Relaxed structures: WMoSe4

In a sheet of WMoSe4, every Se atom was replaced by S or Te. Each began in the structure of WMoSe4, and the atoms and the in-plane lattice relaxed within its symmetry.

A sheet of WMoS4, held on the lattice of WMoSe4, relaxed in PBEsol (VASP):
6
Lattice="0 3.2711 0 -5.6671 0 0 0 0 16.3598" pbc="T T F"
S -1.886 0 6.66
S -4.727 1.636 6.66
Mo -3.785 0 8.18
W -0.938 1.636 8.18
S -1.886 0 9.7
S -4.727 1.636 9.7
